Crystal record: ZrV2Se6 (P-31m)

This crystal was derived from ZrSn2Se6 (P-31m; itself made from SnSe2 by substitution) by replacing Sn by V.

How was it computed?
We optimised the atoms and lattice with plane-wave r2SCAN+D3(BJ) in VASP, keeping the symmetry. We then ran LDA (GPAW) on the result. For comparison we relaxed it with rev-vdW-DF2 (VASP).

Computing times, on virtual CPUs of a shared Intel Xeon server
Method | k-points | One run
r2SCAN+D3(BJ) (VASP) | 5×5×5 | not given
r2SCAN+D3(BJ) (GPAW) | 5×5×5 | 2.8 min on 8 CPUs
rev-vdW-DF2 (VASP) | 5×5×5 | not given
LDA (GPAW) | 5×5×5 | 2.4 min on 2 CPUs
MS-PBEl (VASP) | 5×5×5 | not given
One run is the wall time to compute the 9-atom cell from scratch, at fixed geometry with those k-points, plus any analysis of its bands, orbitals and charges, which differs between methods.

r2SCAN+D3(BJ) tends to overstate a metal's moments. The density of states is a broadened average over interpolated bands, and can be 20% or more from the value at the Fermi level itself. Bulk ZrV2Se6 was computed with parallel spins. At its relaxed geometry under rev-vdW-DF2, one antiparallel start ends about 45 meV per magnetic atom higher, and no other order was tried. That test may not hold for r2SCAN+D3(BJ), which finds much larger moments.

Where are the atoms?
data_ZrV2Se6
_symmetry_space_group_name_H-M 'P-31m'
_symmetry_Int_Tables_number 162
_cell_length_a 6.139
_cell_length_b 6.139
_cell_length_c 6.011
_cell_angle_alpha 90
_cell_angle_beta 90
_cell_angle_gamma 120
loop_
_atom_site_label
_atom_site_fract_x
_atom_site_fract_y
_atom_site_fract_z
Se1 0 0.3497 0.256
Zr1 0 0 0
V1 0.3333 0.6667 0

What does the calculation predict?
Method | Formation energy (eV/atom) | Spin moment per atom (μB) | Volume per atom (Å³) | Density of states at E_F (states/eV per atom)
r2SCAN+D3(BJ) | −1.034 | 0.25 | 21.79 | 0.56
rev-vdW-DF2 | −0.880 | 0.23 | 21.54 | 0.64
LDA | n/a | 0.23 | n/a | 0.68

It has no band gap in r2SCAN+D3(BJ), and the states at the Fermi level are mainly V d. The hybrid HSE06+D3(BJ) in the program VASP has no result, as it failed a test of convergence.